Relaxed structures: YClBr2

In YClBr2, a fraction x of the Y atoms was replaced by Lu. Every composition used one cell of 8 atoms with 2 of these sites, and the atoms and the lattice relaxed.

YClBr2 (C2/m), relaxed in rev-vdW-DF2 (VASP):
{"group": "C2/m", "cell": {"a": 7.082, "b": 11.912, "c": 6.711, "beta": 110.09}, "sites": [["Br", "8j", 0.2451, 0.1709, 0.7501], ["Cl", "4i", 0.2113, 0, 0.2375], ["Y", "4g", 0, 0.1649, 0]]}

YClBr2 (C2/m), relaxed in optB88-vdW (SIESTA):
{"group": "C2/m", "cell": {"a": 6.919, "b": 11.87, "c": 6.544, "beta": 110.93}, "sites": [["Br", "8j", 0.2487, 0.1664, 0.7443], ["Cl", "4i", 0.2283, 0, 0.2463], ["Y", "4g", 0, 0.1636, 0]]}

YLuCl2Br4 (C2), relaxed in rev-vdW-DF2 (VASP):
{"group": "C2", "cell": {"a": 6.997, "b": 11.784, "c": 6.701, "beta": 109.84}, "sites": [["Br", "4c", 0.2419, 0.1697, 0.7516], ["Br", "4c", 0.2492, 0.8274, 0.7504], ["Cl", "4c", 0.2118, 0.0029, 0.2356], ["Lu", "2a", 0, 0.1647, 0], ["Y", "2a", 0, 0.8353, 0]]}

YLuCl2Br4 (C2), relaxed in optB88-vdW (SIESTA):
{"group": "C2", "cell": {"a": 6.861, "b": 11.737, "c": 6.548, "beta": 110.72}, "sites": [["Br", "4c", 0.2449, 0.1654, 0.7463], ["Br", "4c", 0.2488, 0.3316, 0.2559], ["Cl", "4c", 0.2269, 0.0029, 0.2449], ["Lu", "2a", 0, 0.1639, 0], ["Y", "2a", 0, 0.8364, 0]]}

LuClBr2 (C2/m), relaxed in rev-vdW-DF2 (VASP):
{"group": "C2/m", "cell": {"a": 6.914, "b": 11.652, "c": 6.69, "beta": 109.56}, "sites": [["Br", "8j", 0.246, 0.1714, 0.7517], ["Cl", "4i", 0.212, 0, 0.2339], ["Lu", "4g", 0, 0.1646, 0]]}

LuClBr2 (C2/m), relaxed in optB88-vdW (SIESTA):
{"group": "C2/m", "cell": {"a": 6.804, "b": 11.609, "c": 6.549, "beta": 110.46}, "sites": [["Br", "8j", 0.2475, 0.1676, 0.746], ["Cl", "4i", 0.2255, 0, 0.2434], ["Lu", "4g", 0, 0.1639, 0]]}
